Relaxed structures: MgCdSTe

A uniaxial stress strained MgCdSTe along [0001]. Positive strain is tensile. Indices refer to the conventional cell of the ordered crystal (P3m1). The atoms and the rest of the lattice relaxed, so that the only stress is the imposed one.

MgCdSTe (P3m1), relaxed in HSE06 (our DFT code):
{"group": "P3m1", "cell": {"a": 4.358, "c": 7.085}, "sites": [["Cd", "1c", "2/3", "1/3", 0.5241], ["Mg", "1a", 0, 0, 0.9724], ["S", "1a", 0, 0, 0.6284], ["Te", "1c", "2/3", "1/3", 0.1251]]}

MgCdSTe (P3m1), relaxed in optPBE-vdW (VASP):
{"group": "P3m1", "cell": {"a": 4.403, "c": 7.152}, "sites": [["Cd", "1a", 0, 0, 0.4774], ["Mg", "1c", "2/3", "1/3", 0.0268], ["S", "1c", "2/3", "1/3", 0.3693], ["Te", "1a", 0, 0, 0.8765]]}

MgCdSTe (P3m1), relaxed in revTPSS (VASP):
{"group": "P3m1", "cell": {"a": 4.381, "c": 7.073}, "sites": [["Cd", "1c", "2/3", "1/3", 0.5246], ["Mg", "1a", 0, 0, 0.9729], ["S", "1a", 0, 0, 0.6274], ["Te", "1c", "2/3", "1/3", 0.1252]]}

MgCdSTe (P3m1), relaxed in HSEsol (VASP):
{"group": "P3m1", "cell": {"a": 4.313, "c": 7.026}, "sites": [["Cd", "1a", 0, 0, 0.4758], ["Mg", "1c", "2/3", "1/3", 0.028], ["S", "1c", "2/3", "1/3", 0.3728], ["Te", "1a", 0, 0, 0.8734]]}

MgCdSTe (P3m1), -0.5% uniaxial strain along [0001], relaxed in HSE06 (our DFT code):
{"group": "P3m1", "cell": {"a": 4.365, "c": 7.049}, "sites": [["Cd", "1a", 0, 0, 0.475], ["Mg", "1c", "2/3", "1/3", 0.0271], ["S", "1c", "2/3", "1/3", 0.3724], ["Te", "1a", 0, 0, 0.8756]]}

MgCdSTe (P3m1), -0.5% uniaxial strain along [0001], relaxed in PBEsol (Quantum ESPRESSO):
{"group": "P3m1", "cell": {"a": 4.331, "c": 7.016}, "sites": [["Cd", "1a", 0, 0, 0.4741], ["Mg", "1c", "2/3", "1/3", 0.0278], ["S", "1c", "2/3", "1/3", 0.3744], ["Te", "1a", 0, 0, 0.8736]]}

MgCdSTe (P3m1), -0.5% uniaxial strain along [0001], relaxed in r2SCAN (our DFT code):
{"group": "P3m1", "cell": {"a": 4.366, "c": 7.039}, "sites": [["Cd", "1b", "1/3", "2/3", 0.4748], ["Mg", "1a", 0, 0, 0.0269], ["S", "1a", 0, 0, 0.3726], ["Te", "1b", "1/3", "2/3", 0.8757]]}

MgCdSTe (P3m1), -0.5% uniaxial strain along [0001], relaxed in optPBE-vdW (VASP):
{"group": "P3m1", "cell": {"a": 4.41, "c": 7.116}, "sites": [["Cd", "1b", "1/3", "2/3", 0.5235], ["Mg", "1a", 0, 0, 0.9737], ["S", "1a", 0, 0, 0.6299], ["Te", "1b", "1/3", "2/3", 0.1229]]}

MgCdSTe (P3m1), -0.5% uniaxial strain along [0001], relaxed in revTPSS (VASP):
{"group": "P3m1", "cell": {"a": 4.388, "c": 7.039}, "sites": [["Cd", "1b", "1/3", "2/3", 0.4745], ["Mg", "1a", 0, 0, 0.0266], ["S", "1a", 0, 0, 0.3734], ["Te", "1b", "1/3", "2/3", 0.8755]]}

MgCdSTe (P3m1), -0.5% uniaxial strain along [0001], relaxed in HSEsol (VASP):
{"group": "P3m1", "cell": {"a": 4.32, "c": 6.99}, "sites": [["Cd", "1a", 0, 0, 0.4748], ["Mg", "1c", "2/3", "1/3", 0.0275], ["S", "1c", "2/3", "1/3", 0.3736], ["Te", "1a", 0, 0, 0.8741]]}

MgCdSTe (P3m1), -0.5% uniaxial strain along [0001], relaxed in PBEsol+D3(BJ) (SIESTA):
{"group": "P3m1", "cell": {"a": 4.3, "c": 6.965}, "sites": [["Cd", "1a", 0, 0, 0.4725], ["Mg", "1c", "2/3", "1/3", 0.0284], ["S", "1c", "2/3", "1/3", 0.3766], ["Te", "1a", 0, 0, 0.8726]]}

MgCdSTe (P3m1), +0.5% uniaxial strain along [0001], relaxed in HSE06 (our DFT code):
{"group": "P3m1", "cell": {"a": 4.351, "c": 7.12}, "sites": [["Cd", "1b", "1/3", "2/3", 0.5233], ["Mg", "1a", 0, 0, 0.972], ["S", "1a", 0, 0, 0.629], ["Te", "1b", "1/3", "2/3", 0.1257]]}

MgCdSTe (P3m1), +0.5% uniaxial strain along [0001], relaxed in PBEsol (Quantum ESPRESSO):
{"group": "P3m1", "cell": {"a": 4.317, "c": 7.086}, "sites": [["Cd", "1c", "2/3", "1/3", 0.524], ["Mg", "1a", 0, 0, 0.9713], ["S", "1a", 0, 0, 0.6271], ["Te", "1c", "2/3", "1/3", 0.1277]]}

MgCdSTe (P3m1), +0.5% uniaxial strain along [0001], relaxed in r2SCAN (our DFT code):
{"group": "P3m1", "cell": {"a": 4.352, "c": 7.11}, "sites": [["Cd", "1b", "1/3", "2/3", 0.5234], ["Mg", "1a", 0, 0, 0.9722], ["S", "1a", 0, 0, 0.6289], ["Te", "1b", "1/3", "2/3", 0.1256]]}

MgCdSTe (P3m1), +0.5% uniaxial strain along [0001], relaxed in optPBE-vdW (VASP):
{"group": "P3m1", "cell": {"a": 4.396, "c": 7.187}, "sites": [["Cd", "1c", "2/3", "1/3", 0.5217], ["Mg", "1a", 0, 0, 0.9728], ["S", "1a", 0, 0, 0.6314], ["Te", "1c", "2/3", "1/3", 0.1241]]}

MgCdSTe (P3m1), +0.5% uniaxial strain along [0001], relaxed in revTPSS (VASP):
{"group": "P3m1", "cell": {"a": 4.373, "c": 7.11}, "sites": [["Cd", "1b", "1/3", "2/3", 0.5236], ["Mg", "1a", 0, 0, 0.9724], ["S", "1a", 0, 0, 0.6282], ["Te", "1b", "1/3", "2/3", 0.1258]]}

MgCdSTe (P3m1), +0.5% uniaxial strain along [0001], relaxed in HSEsol (VASP):
{"group": "P3m1", "cell": {"a": 4.306, "c": 7.061}, "sites": [["Cd", "1a", 0, 0, 0.4766], ["Mg", "1c", "2/3", "1/3", 0.0284], ["S", "1c", "2/3", "1/3", 0.3721], ["Te", "1a", 0, 0, 0.8728]]}

MgCdSTe (P3m1), +0.5% uniaxial strain along [0001], relaxed in PBEsol+D3(BJ) (SIESTA):
{"group": "P3m1", "cell": {"a": 4.285, "c": 7.035}, "sites": [["Cd", "1a", 0, 0, 0.4744], ["Mg", "1c", "2/3", "1/3", 0.0293], ["S", "1c", "2/3", "1/3", 0.375], ["Te", "1a", 0, 0, 0.8713]]}

MgCdSTe (P3m1), +1% uniaxial strain along [0001], relaxed in HSE06 (our DFT code):
{"group": "P3m1", "cell": {"a": 4.345, "c": 7.156}, "sites": [["Cd", "1a", 0, 0, 0.4775], ["Mg", "1c", "2/3", "1/3", 0.0285], ["S", "1c", "2/3", "1/3", 0.3703], ["Te", "1a", 0, 0, 0.8737]]}

MgCdSTe (P3m1), +1% uniaxial strain along [0001], relaxed in PBEsol (Quantum ESPRESSO):
{"group": "P3m1", "cell": {"a": 4.31, "c": 7.121}, "sites": [["Cd", "1a", 0, 0, 0.4769], ["Mg", "1c", "2/3", "1/3", 0.0292], ["S", "1c", "2/3", "1/3", 0.3722], ["Te", "1a", 0, 0, 0.8717]]}

MgCdSTe (P3m1), +1% uniaxial strain along [0001], relaxed in r2SCAN (our DFT code):
{"group": "P3m1", "cell": {"a": 4.346, "c": 7.145}, "sites": [["Cd", "1b", "1/3", "2/3", 0.5225], ["Mg", "1a", 0, 0, 0.9718], ["S", "1a", 0, 0, 0.6295], ["Te", "1b", "1/3", "2/3", 0.1262]]}

MgCdSTe (P3m1), +1% uniaxial strain along [0001], relaxed in PBEsol+D3(BJ) (VASP):
{"group": "P3m1", "cell": {"a": 4.259, "c": 7.052}, "sites": [["Cd", "1a", 0, 0, 0.4769], ["Mg", "1b", "1/3", "2/3", 0.0298], ["S", "1b", "1/3", "2/3", 0.3726], ["Te", "1a", 0, 0, 0.8707]]}

MgCdSTe (P3m1), +1% uniaxial strain along [0001], relaxed in optPBE-vdW (VASP):
{"group": "P3m1", "cell": {"a": 4.389, "c": 7.223}, "sites": [["Cd", "1c", "2/3", "1/3", 0.5209], ["Mg", "1a", 0, 0, 0.9723], ["S", "1a", 0, 0, 0.6321], ["Te", "1c", "2/3", "1/3", 0.1247]]}

MgCdSTe (P3m1), +1% uniaxial strain along [0001], relaxed in revTPSS (VASP):
{"group": "P3m1", "cell": {"a": 4.366, "c": 7.145}, "sites": [["Cd", "1b", "1/3", "2/3", 0.5226], ["Mg", "1a", 0, 0, 0.972], ["S", "1a", 0, 0, 0.6289], ["Te", "1b", "1/3", "2/3", 0.1265]]}

MgCdSTe (P3m1), +1% uniaxial strain along [0001], relaxed in HSEsol (VASP):
{"group": "P3m1", "cell": {"a": 4.299, "c": 7.096}, "sites": [["Cd", "1a", 0, 0, 0.4775], ["Mg", "1c", "2/3", "1/3", 0.0289], ["S", "1c", "2/3", "1/3", 0.3715], ["Te", "1a", 0, 0, 0.8722]]}

MgCdSTe (P3m1), +1% uniaxial strain along [0001], other dimensions held, relaxed in HSE06 (our DFT code):
{"group": "P3m1", "cell": {"a": 4.358, "c": 7.156}, "sites": [["Cd", "1b", "1/3", "2/3", 0.4773], ["Mg", "1a", 0, 0, 0.0282], ["S", "1a", 0, 0, 0.3705], ["Te", "1b", "1/3", "2/3", 0.8741]]}

MgCdSTe (P3m1), +1% uniaxial strain along [0001], other dimensions held, relaxed in PBEsol (Quantum ESPRESSO):
{"group": "P3m1", "cell": {"a": 4.324, "c": 7.121}, "sites": [["Cd", "1a", 0, 0, 0.4766], ["Mg", "1c", "2/3", "1/3", 0.0289], ["S", "1c", "2/3", "1/3", 0.3724], ["Te", "1a", 0, 0, 0.8721]]}

MgCdSTe (P3m1), +1% uniaxial strain along [0001], other dimensions held, relaxed in r2SCAN (our DFT code):
{"group": "P3m1", "cell": {"a": 4.359, "c": 7.145}, "sites": [["Cd", "1b", "1/3", "2/3", 0.4772], ["Mg", "1a", 0, 0, 0.0279], ["S", "1a", 0, 0, 0.3706], ["Te", "1b", "1/3", "2/3", 0.8742]]}

MgCdSTe (P3m1), +1% uniaxial strain along [0001], other dimensions held, relaxed in optPBE-vdW (VASP):
{"group": "P3m1", "cell": {"a": 4.403, "c": 7.223}, "sites": [["Cd", "1c", "2/3", "1/3", 0.5211], ["Mg", "1a", 0, 0, 0.9726], ["S", "1a", 0, 0, 0.6319], ["Te", "1c", "2/3", "1/3", 0.1243]]}

MgCdSTe (P3m1), +1% uniaxial strain along [0001], other dimensions held, relaxed in revTPSS (VASP):
{"group": "P3m1", "cell": {"a": 4.38, "c": 7.145}, "sites": [["Cd", "1a", 0, 0, 0.4771], ["Mg", "1c", "2/3", "1/3", 0.0277], ["S", "1c", "2/3", "1/3", 0.3712], ["Te", "1a", 0, 0, 0.8739]]}

MgCdSTe (P3m1), +1% uniaxial strain along [0001], other dimensions held, relaxed in HSEsol (VASP):
{"group": "P3m1", "cell": {"a": 4.313, "c": 7.096}, "sites": [["Cd", "1a", 0, 0, 0.4772], ["Mg", "1c", "2/3", "1/3", 0.0286], ["S", "1c", "2/3", "1/3", 0.3716], ["Te", "1a", 0, 0, 0.8726]]}

MgCdSTe (P3m1), +1% uniaxial strain along [0001], other dimensions held, relaxed in PBEsol+D3(BJ) (SIESTA):
{"group": "P3m1", "cell": {"a": 4.293, "c": 7.07}, "sites": [["Cd", "1a", 0, 0, 0.4751], ["Mg", "1c", "2/3", "1/3", 0.0294], ["S", "1c", "2/3", "1/3", 0.3744], ["Te", "1a", 0, 0, 0.871]]}
